Relaxed structures: HfZrNbN3

Biaxial strain was applied to HfZrNbN3 in the (001) plane. Positive strain is tensile. The atoms and the rest of the lattice relaxed, so that the only stress is the imposed one.

HfZrNbN3 (I4mm), -0.8% biaxial strain in the (001) plane, relaxed in PBEsol (VASP):
{"group": "I4mm", "cell": {"a": 3.138, "c": 13.51}, "sites": [["Hf", "2a", 0, 0, 0.9964], ["N", "2a", 0, 0, 0.1617], ["N", "2a", 0, 0, 0.5002], ["N", "2a", 0, 0, 0.8373], ["Nb", "2a", 0, 0, 0.3301], ["Zr", "2a", 0, 0, 0.6743]]}

HfZrNbN3 (I4mm), +0.8% biaxial strain in the (001) plane, relaxed in PBEsol (VASP):
{"group": "I4mm", "cell": {"a": 3.189, "c": 13.424}, "sites": [["Hf", "2a", 0, 0, 0.9967], ["N", "2a", 0, 0, 0.1622], ["N", "2a", 0, 0, 0.5001], ["N", "2a", 0, 0, 0.8371], ["Nb", "2a", 0, 0, 0.3303], ["Zr", "2a", 0, 0, 0.6736]]}

HfZrNbN3 (I4mm), +1.6% biaxial strain in the (001) plane, relaxed in PBEsol (VASP):
{"group": "I4mm", "cell": {"a": 3.214, "c": 13.385}, "sites": [["Hf", "2a", 0, 0, 0.9969], ["N", "2a", 0, 0, 0.1624], ["N", "2a", 0, 0, 0.5], ["N", "2a", 0, 0, 0.837], ["Nb", "2a", 0, 0, 0.3304], ["Zr", "2a", 0, 0, 0.6732]]}

HfZrNbN3 (I4mm), +1.6% biaxial strain in the (001) plane, other dimensions held, relaxed in PBEsol (VASP):
{"group": "I4mm", "cell": {"a": 3.214, "c": 13.466}, "sites": [["Hf", "2a", 0, 0, 0.9966], ["N", "2a", 0, 0, 0.1622], ["N", "2a", 0, 0, 0.5001], ["N", "2a", 0, 0, 0.8372], ["Nb", "2a", 0, 0, 0.3303], ["Zr", "2a", 0, 0, 0.6737]]}
